Computed properties of CaSbBr (Fdd2)

This crystal was modelled from BaSbBr (Cc; itself made from BaS2 by substitution) by replacing Ba by Ca.

How was it computed?
Structure relaxed by PBEsol in the program VASP. Relaxed separately: the machine-learned potential PET-MAD-S 1.6.

Computing times, on virtual CPUs of a shared server
Method | k-points | One run
PBEsol (VASP) | 9×9×9 | 4.2 min on 2 CPUs
PET-MAD-S 1.6 | n/a | under 1 s on 1 CPU
One run is the wall time to compute the 6-atom cell from scratch, at fixed geometry with those k-points, plus any analysis of its bands, orbitals and charges, which differs between methods.

The cell's proportions changed by 53% as it relaxed. A machine-learned potential finds that this structure, once disturbed, distorts and gains at least 339 meV per atom. The density of states is a broadened average over interpolated bands, and can be 20% or more from the value at the Fermi level itself. The formation energy's elemental references include the Br2 molecule.

Where are the atoms?
The crystal is orthorhombic (Fdd2). Its primitive cell in extended XYZ format, in Å:
6
Lattice="5.7312 -1.885 -0.1498 5.7312 1.885 -0.1498 -5.5133 0 8.4864" pbc="T T T"
Br -1.22 -0.471 8.184
Br 1.537 0.471 3.941
Sb 4.416 -0.471 4.393
Sb 7.173 0.471 0.149
Ca 4.349 1.414 1.825
Ca 1.592 -1.414 6.068

What does the calculation predict?
Method | Formation energy (eV/atom) | Volume per atom (Å³) | Density of states at E_F (states/eV per atom)
PBEsol | −0.888 | 30.04 | 0.35
PET-MAD-S 1.6 | −1.003 | 31.67 | n/a

It has no band gap in PBEsol, and the states at the Fermi level are mainly Sb p and Br p.

What is known of its stability?
At 0 K, PET-MAD-S 1.6 finds it unstable, with imaginary vibration at the zone centre (down to 45i cm⁻¹).